Orthorhombic Bi3Cu3Sn2 from first principles

This crystal was derived from Ag3Cu3Sn2 (Pmm2; itself made from Ag3Sn by substitution) by replacing Ag by Bi.

How was it computed?
Structure relaxed by PBEsol in the program VASP.

Computing times, on virtual CPUs of a shared server
Method | k-points | One run
PBEsol (VASP) | 8×7×8 | not given
MS2 (GPAW) | 8×7×8 | 7 min on 8 CPUs
One run is the wall time to compute the 8-atom cell from scratch, at fixed geometry with those k-points, plus any analysis of its bands, orbitals and charges, which differs between methods.

An atom moved by 1.0 Å as the cell relaxed, so its bonds may not be those that it was built with. The cell's proportions changed by 75% as it relaxed. A machine-learned potential finds that this structure, once disturbed, distorts and gains at least 46 meV per atom. The density of states is a broadened average over interpolated bands, and can be 20% or more from the value at the Fermi level itself.

What does the calculation predict?
Formation energy (eV/atom): PBEsol gives 0.181
Volume per atom (Å³): PBEsol gives 22.65
Density of states at E_F (states/eV per atom): PBEsol gives 0.40

It has no band gap in PBEsol. The machine-learned potential MACE-MPA-0 has no result, as it relaxes the crystal to another structure.

What is known of its stability?
In PBEsol it is unstable against its elements.

Where are the atoms?
data_Bi3Cu3Sn2
_symmetry_space_group_name_H-M 'Pmm2'
_symmetry_Int_Tables_number 25
_cell_length_a 3.757
_cell_length_b 8.389
_cell_length_c 5.751
_cell_angle_alpha 90
_cell_angle_beta 90
_cell_angle_gamma 90
loop_
_atom_site_label
_atom_site_fract_x
_atom_site_fract_y
_atom_site_fract_z
Cu1 0 0.5 0.4084
Cu2 0 0.2552 0.6574
Bi1 0.5 0 0.7969
Bi2 0.5 0.3015 0.1965
Sn1 0 0 0.3545
Sn2 0.5 0.5 0.7323